Relaxed structures: CoCu2Al3

Hydrostatic pressure was applied to CoCu2Al3. The atoms and the lattice relaxed at each pressure.

CoCu2Al3 (Fmm2), unstable to distortion according to a learned potential, relaxed in SCAN (GPAW):
{"group": "Fmm2", "cell": {"a": 4.689, "b": 8.808, "c": 7.645}, "sites": [["Al", "4a", 0, 0, 0.6612], ["Al", "8c", 0, 0.1477, 0.0106], ["Co", "4a", 0, 0, 0.2914], ["Cu", "8b", 0.25, 0.25, 0.2631]]}

CoCu2Al3 (Fmm2), unstable to distortion according to a learned potential, relaxed in PBE (SIESTA):
{"group": "Fmm2", "cell": {"a": 4.715, "b": 9.12, "c": 7.693}, "sites": [["Al", "4a", 0, 0, 0.6592], ["Al", "8c", 0, 0.1419, 0.0095], ["Co", "4a", 0, 0, 0.297], ["Cu", "8b", 0.25, 0.25, 0.2624]]}

CoCu2Al3 (Fmm2), at 2.5 GPa, relaxed in PBEsol (VASP):
{"group": "Fmm2", "cell": {"a": 4.644, "b": 8.863, "c": 7.594}, "sites": [["Al", "4a", 0, 0, 0.6581], ["Al", "8c", 0, 0.1447, 0.0096], ["Co", "4a", 0, 0, 0.2983], ["Cu", "8b", 0.25, 0.25, 0.2622]]}

CoCu2Al3 (Fmm2), at 2.5 GPa, relaxed in PBE (SIESTA):
{"group": "Fmm2", "cell": {"a": 4.679, "b": 9.061, "c": 7.624}, "sites": [["Al", "4a", 0, 0, 0.6575], ["Al", "8c", 0, 0.1413, 0.0084], ["Co", "4a", 0, 0, 0.3034], ["Cu", "8b", 0.25, 0.25, 0.2612]]}

CoCu2Al3 (Fmm2), at 5 GPa, relaxed in PBEsol (VASP):
{"group": "Fmm2", "cell": {"a": 4.613, "b": 8.808, "c": 7.544}, "sites": [["Al", "4a", 0, 0, 0.657], ["Al", "8c", 0, 0.1443, 0.0086], ["Co", "4a", 0, 0, 0.3035], ["Cu", "8b", 0.25, 0.25, 0.2611]]}

CoCu2Al3 (Fmm2), at 5 GPa, relaxed in PBE (SIESTA):
{"group": "Fmm2", "cell": {"a": 4.651, "b": 8.982, "c": 7.588}, "sites": [["Al", "4a", 0, 0, 0.657], ["Al", "8c", 0, 0.1415, 0.0077], ["Co", "4a", 0, 0, 0.3069], ["Cu", "8b", 0.25, 0.25, 0.2603]]}

CoCu2Al3 (Fmm2), at 10 GPa, relaxed in PBEsol (VASP) (doubtful):
{"group": "Fmm2", "cell": {"a": 4.562, "b": 8.698, "c": 7.475}, "sites": [["Al", "4a", 0, 0, 0.6562], ["Al", "8c", 0, 0.1441, 0.0071], ["Co", "4a", 0, 0, 0.3106], ["Cu", "8b", 0.25, 0.25, 0.2595]]}

CoCu2Al3 (Fmm2), at 10 GPa, relaxed in SCAN (GPAW):
{"group": "Fmm2", "cell": {"a": 4.574, "b": 8.602, "c": 7.469}, "sites": [["Al", "4a", 0, 0, 0.6561], ["Al", "8c", 0, 0.1465, 0.0068], ["Co", "4a", 0, 0, 0.3122], ["Cu", "8b", 0.25, 0.25, 0.2591]]}

CoCu2Al3 (Fmm2), at 10 GPa, relaxed in PBE (SIESTA):
{"group": "Fmm2", "cell": {"a": 4.6, "b": 8.861, "c": 7.517}, "sites": [["Al", "4a", 0, 0, 0.6564], ["Al", "8c", 0, 0.1415, 0.0066], ["Co", "4a", 0, 0, 0.3125], ["Cu", "8b", 0.25, 0.25, 0.259]]}
